Relaxed structures: SrCuMnTe3

Films of SrCuMnTe3 were cut with (001) or (010) faces. Each has the bulk's composition, and bare surfaces. Indices refer to the conventional cell of the ordered crystal (P21/m). The in-plane lattice was held at the bulk's, and all atoms relaxed.

The (001) surface of SrCuMnTe3 (P21/m), 9.0 Å film, spin-polarized, relaxed in r2SCAN:
12
Lattice="8.8121 0 0 0 4.1951 0 0 0 19.7136" pbc="T T F"
Te 3.6 1.049 6.353
Te 7.339 1.049 6.471
Mn 5.424 3.146 6.855
Sr 1.139 3.146 7.473
Cu 7.141 1.049 9.113
Te 5.59 3.146 9.651
Te 0.772 1.049 10.063
Cu 8.032 3.146 10.601
Sr 5.222 1.049 12.24
Mn 0.937 1.049 12.858
Te 7.834 3.146 13.242
Te 2.761 3.146 13.361

The (001) surface of SrCuMnTe3 (P21/m), 9.0 Å film, spin-polarized, relaxed in PBEsol:
12
Lattice="8.4121 0 0 0 4.1288 0 0 0 19.7136" pbc="T T F"
Te 3.485 1.032 6.364
Te 7.028 1.032 6.488
Mn 5.218 3.097 6.899
Sr 1.108 3.097 7.585
Cu 6.827 1.032 9.105
Te 5.244 3.097 9.594
Te 0.829 1.032 10.119
Cu 7.658 3.097 10.609
Sr 4.965 1.032 12.129
Mn 0.855 1.032 12.814
Te 7.457 3.097 13.225
Te 2.588 3.097 13.349
